Relaxed structures: PtSn4

Films of PtSn4 with (001) faces were cut to different thicknesses. Each has the bulk's composition, and bare surfaces. The in-plane lattice was held at the bulk's, and all atoms relaxed.

The (001) surface of PtSn4 (Ccce), 6.4 Å film, relaxed in r2SCAN (VASP):
10
Lattice="6.4832 0 0 -3.2416 5.7555 0 0 0 18.3177" pbc="T T F"
Sn 4.543 1.338 6.687
Sn -1.301 4.417 6.687
Pt 0 0 7.875
Sn 2.141 1.495 8.398
Sn 1.101 4.26 8.398
Sn 5.382 1.495 9.92
Sn -2.141 4.26 9.92
Pt 3.242 0 10.442
Sn 1.301 1.338 11.631
Sn 1.94 4.417 11.631

The (001) surface of PtSn4 (Ccce), 9.6 Å film, relaxed in r2SCAN (VASP):
15
Lattice="6.4832 0 0 -3.2416 5.7555 0 0 0 21.5128" pbc="T T F"
Sn 4.602 1.336 6.594
Sn -1.36 4.42 6.594
Pt 0 0 7.875
Sn 2.225 1.457 8.449
Sn 1.016 4.298 8.449
Sn 5.3 1.49 9.804
Sn -2.058 4.265 9.804
Pt 3.242 0 10.756
Sn 1.183 1.49 11.709
Sn 2.058 4.265 11.709
Sn 4.258 1.457 13.064
Sn -1.016 4.298 13.064
Pt 0 0 13.638
Sn 1.881 1.336 14.918
Sn 1.36 4.42 14.918

The (001) surface of PtSn4 (Ccce), 12.8 Å film, relaxed in r2SCAN (VASP):
20
Lattice="6.4832 0 0 -3.2416 5.7555 0 0 0 24.7079" pbc="T T F"
Sn 4.569 1.274 6.535
Sn -1.327 4.482 6.535
Pt 0 0 7.851
Sn 2.23 1.434 8.476
Sn 1.012 4.322 8.476
Sn 5.274 1.492 9.735
Sn -2.032 4.264 9.735
Pt 3.242 0 10.807
Sn 1.098 1.465 11.774
Sn 2.144 4.29 11.774
Sn 4.339 1.465 12.933
Sn -1.098 4.29 12.933
Pt 0 0 13.901
Sn 2.032 1.492 14.973
Sn 1.209 4.264 14.973
Sn 5.471 1.434 16.232
Sn -2.23 4.322 16.232
Pt 3.242 0 16.857
Sn 1.327 1.274 18.173
Sn 1.914 4.482 18.173
